Relaxed structures: Ti3Si5C8

The amount of Ge in Ti3Si5C8 was varied, by putting it in place of one C atom (site 5 of 8) in cells of 64 and 16 atoms. In each cell the atoms and the lattice relaxed.

Ti3Si5C8 (R3m), relaxed in r2SCAN (our DFT code):
{"group": "R3m", "cell": {"a": 3.154, "c": 63.216}, "sites": [["C", "3a", 0, 0, 0.1295], ["C", "3a", 0, 0, 0.2481], ["C", "3a", 0, 0, 0.3723], ["C", "3a", 0, 0, 0.5022], ["C", "3a", 0, 0, 0.6209], ["C", "3a", 0, 0, 0.7512], ["C", "3a", 0, 0, 0.8751], ["C", "3a", 0, 0, 0.9998], ["Si", "3a", 0, 0, 0.2181], ["Si", "3a", 0, 0, 0.3424], ["Si", "3a", 0, 0, 0.472], ["Si", "3a", 0, 0, 0.5912], ["Si", "3a", 0, 0, 0.8451], ["Ti", "3a", 0, 0, 0.0966], ["Ti", "3a", 0, 0, 0.7188], ["Ti", "3a", 0, 0, 0.9669]]}

Ti3Si5C8 (R3m), relaxed in optB88-vdW (SIESTA):
{"group": "R3m", "cell": {"a": 3.183, "c": 63.793}, "sites": [["C", "3a", 0, 0, 0.1291], ["C", "3a", 0, 0, 0.2482], ["C", "3a", 0, 0, 0.3726], ["C", "3a", 0, 0, 0.502], ["C", "3a", 0, 0, 0.6212], ["C", "3a", 0, 0, 0.7511], ["C", "3a", 0, 0, 0.8751], ["C", "3a", 0, 0, 0.9998], ["Si", "3a", 0, 0, 0.2181], ["Si", "3a", 0, 0, 0.3425], ["Si", "3a", 0, 0, 0.4717], ["Si", "3a", 0, 0, 0.5913], ["Si", "3a", 0, 0, 0.845], ["Ti", "3a", 0, 0, 0.0963], ["Ti", "3a", 0, 0, 0.719], ["Ti", "3a", 0, 0, 0.9671]]}

Ge substituting for C (site 5 of 8) in Ti3Si5C8 (R3m), 3.12% Ge, relaxed in PBEsol (our DFT code):
{"group": "R3m", "cell": {"a": 6.343, "c": 63.329}, "sites": [["C", "3a", 0, 0, 0.1215], ["C", "3a", 0, 0, 0.2497], ["C", "3a", 0, 0, 0.3756], ["C", "3a", 0, 0, 0.4998], ["C", "3a", 0, 0, 0.6297], ["C", "3a", 0, 0, 0.7493], ["C", "3a", 0, 0, 0.8724], ["C", "9b", 0.0001, 0.5, 0.4998], ["C", "9b", 0.0002, 0.5001, 0.1217], ["C", "9b", 0.0013, 0.5007, 0.0024], ["C", "9b", 0.0034, 0.5017, 0.3763], ["C", "9b", 0.0037, 0.5019, 0.2508], ["C", "9b", 0.1668, 0.3337, 0.082], ["C", "9b", 0.1678, 0.3357, 0.2055], ["C", "9b", 0.174, 0.3479, 0.9618], ["Ge", "3a", 0, 0, 0.9985], ["Si", "3a", 0, 0, 0.0919], ["Si", "3a", 0, 0, 0.3457], ["Si", "3a", 0, 0, 0.7198], ["Si", "3a", 0, 0, 0.8425], ["Si", "3a", 0, 0, 0.9621], ["Si", "9b", 0.0009, 0.5004, 0.0921], ["Si", "9b", 0.0335, 0.5168, 0.3465], ["Si", "9b", 0.1668, 0.3336, 0.1757], ["Si", "9b", 0.1672, 0.3345, 0.0522], ["Si", "9b", 0.1677, 0.3354, 0.3052], ["Ti", "3a", 0, 0, 0.2179], ["Ti", "3a", 0, 0, 0.4674], ["Ti", "3a", 0, 0, 0.596], ["Ti", "9b", 0.0007, 0.5004, 0.2186], ["Ti", "9b", 0.1668, 0.3335, 0.8007], ["Ti", "9b", 0.1671, 0.3342, 0.9287]]}

Ge substituting for C (site 5 of 8) in Ti3Si5C8 (R3m), 3.12% Ge, relaxed in r2SCAN (our DFT code):
{"group": "R3m", "cell": {"a": 6.368, "c": 63.481}, "sites": [["C", "3a", 0, 0, 0.1213], ["C", "3a", 0, 0, 0.2497], ["C", "3a", 0, 0, 0.3756], ["C", "3a", 0, 0, 0.4997], ["C", "3a", 0, 0, 0.6297], ["C", "3a", 0, 0, 0.7494], ["C", "3a", 0, 0, 0.8723], ["C", "9b", 0.0001, 0.5, 0.4998], ["C", "9b", 0.0003, 0.5001, 0.0025], ["C", "9b", 0.0004, 0.5002, 0.1215], ["C", "9b", 0.0033, 0.5017, 0.2507], ["C", "9b", 0.0049, 0.5025, 0.3763], ["C", "9b", 0.1669, 0.3337, 0.082], ["C", "9b", 0.1676, 0.3353, 0.2054], ["C", "9b", 0.1735, 0.347, 0.9616], ["Ge", "3a", 0, 0, 0.9999], ["Si", "3a", 0, 0, 0.0918], ["Si", "3a", 0, 0, 0.3457], ["Si", "3a", 0, 0, 0.7199], ["Si", "3a", 0, 0, 0.8425], ["Si", "3a", 0, 0, 0.9643], ["Si", "9b", 0.0008, 0.5004, 0.092], ["Si", "9b", 0.033, 0.5165, 0.3465], ["Si", "9b", 0.1668, 0.3336, 0.1757], ["Si", "9b", 0.1672, 0.3344, 0.0521], ["Si", "9b", 0.1675, 0.3349, 0.3053], ["Ti", "3a", 0, 0, 0.2178], ["Ti", "3a", 0, 0, 0.4672], ["Ti", "3a", 0, 0, 0.596], ["Ti", "9b", 0.0008, 0.5004, 0.2184], ["Ti", "9b", 0.1668, 0.3335, 0.8005], ["Ti", "9b", 0.1673, 0.3346, 0.9287]]}

Ge substituting for C (site 5 of 8) in Ti3Si5C8 (R3m), 3.12% Ge, relaxed in HSE06 (our DFT code):
{"group": "R3m", "cell": {"a": 6.357, "c": 63.267}, "sites": [["C", "3a", 0, 0, 0.1295], ["C", "3a", 0, 0, 0.2494], ["C", "3a", 0, 0, 0.3724], ["C", "3a", 0, 0, 0.6215], ["C", "3a", 0, 0, 0.7497], ["C", "3a", 0, 0, 0.8756], ["C", "3a", 0, 0, 0.9997], ["C", "9b", 0, 0.5, 0.9997], ["C", "9b", 0.0005, 0.5002, 0.6217], ["C", "9b", 0.0034, 0.5017, 0.7507], ["C", "9b", 0.0052, 0.5026, 0.8763], ["C", "9b", 0.1667, 0.3334, 0.8358], ["C", "9b", 0.1668, 0.3337, 0.582], ["C", "9b", 0.1676, 0.3353, 0.7056], ["C", "9b", 0.1736, 0.3471, 0.4614], ["Ge", "3a", 0, 0, 0.5], ["Si", "3a", 0, 0, 0.2199], ["Si", "3a", 0, 0, 0.3425], ["Si", "3a", 0, 0, 0.4643], ["Si", "3a", 0, 0, 0.5918], ["Si", "3a", 0, 0, 0.8456], ["Si", "9b", 0.0008, 0.5004, 0.592], ["Si", "9b", 0.0327, 0.5163, 0.8464], ["Si", "9b", 0.1668, 0.3337, 0.6757], ["Si", "9b", 0.1672, 0.3344, 0.5521], ["Si", "9b", 0.1677, 0.3355, 0.8053], ["Ti", "3a", 0, 0, 0.0959], ["Ti", "3a", 0, 0, 0.7178], ["Ti", "3a", 0, 0, 0.9673], ["Ti", "9b", 0.0008, 0.5004, 0.7184], ["Ti", "9b", 0.1668, 0.3335, 0.3005], ["Ti", "9b", 0.1675, 0.335, 0.4286]]}

Ge substituting for C (site 5 of 8) in Ti3Si5C8 (R3m), 12.5% Ge, relaxed in PBEsol (our DFT code):
16
Lattice="-1.5826 2.7412 0 1.5826 2.7412 0 -1.5826 -0.9137 -22.9002" pbc="T T T"
C 0 1.827 -22.86
Ti 0 1.827 -20.826
C -1.583 0.914 -20.024
Si -1.583 0.914 -18.169
C -1.583 2.741 -17.528
Si -1.583 2.741 -15.659
C 0 1.827 -15.036
Si 0 1.827 -13.163
Ge -1.583 0.914 -11.508
C -1.583 2.741 -8.316
Si 0 3.655 -8.246
Ti -1.583 2.741 -6.033
C 0 1.827 -5.288
Ti 0 1.827 -3.269
C 0 3.655 -2.439
Si 0 3.655 -0.564

Ge substituting for C (site 5 of 8) in Ti3Si5C8 (R3m), 12.5% Ge, relaxed in r2SCAN (our DFT code):
16
Lattice="-1.5903 2.7545 0 1.5903 2.7545 0 -1.5903 -0.9182 -23.2366" pbc="T T T"
C 0 1.836 -23.173
Ti 0 1.836 -21.132
C -1.59 0.918 -20.33
Si -1.59 0.918 -18.479
C -1.59 2.754 -17.834
Si -1.59 2.754 -15.968
C 0 1.836 -15.344
Si 0 1.836 -13.47
Ge -1.59 0.918 -11.867
C -1.59 2.754 -8.344
Si 0 3.673 -8.258
Ti -1.59 2.754 -6.028
C 0 1.836 -5.27
Ti 0 1.836 -3.243
C 0 3.673 -2.415
Si 0 3.673 -0.547

Ge substituting for C (site 5 of 8) in Ti3Si5C8 (R3m), 12.5% Ge, relaxed in HSE06 (our DFT code):
16
Lattice="-1.5852 2.7457 0 1.5852 2.7457 0 -1.5852 -0.9152 -23.2694" pbc="T T T"
C 0 1.83 -23.202
Ti 0 1.83 -21.17
C -1.585 0.915 -20.376
Si -1.585 0.915 -18.522
C -1.585 2.746 -17.883
Si -1.585 2.746 -16.014
C 0 1.83 -15.395
Si 0 1.83 -13.522
Ge -1.585 0.915 -11.898
C -1.585 2.746 -8.309
Si 0 3.661 -8.227
Ti -1.585 2.746 -6.002
C 0 1.83 -5.257
Ti 0 1.83 -3.234
C 0 3.661 -2.414
Si 0 3.661 -0.546

Ge substituting for C (site 5 of 8) in Ti3Si5C8 (R3m), 12.5% Ge, relaxed in optB88-vdW (SIESTA):
16
Lattice="-1.6049 2.7798 0 1.6049 2.7798 0 -1.6049 -0.9266 -23.2607" pbc="T T T"
C 0 1.853 -23.213
Ti 0 1.853 -21.161
C -1.605 0.927 -20.361
Si -1.605 0.927 -18.482
C -1.605 2.78 -17.83
Si -1.605 2.78 -15.937
C 0 1.853 -15.305
Si 0 1.853 -13.405
Ge -1.605 0.927 -11.723
C -1.605 2.78 -8.405
Si 0 3.706 -8.316
Ti -1.605 2.78 -6.086
C 0 1.853 -5.336
Ti 0 1.853 -3.3
C 0 3.706 -2.471
Si 0 3.706 -0.572
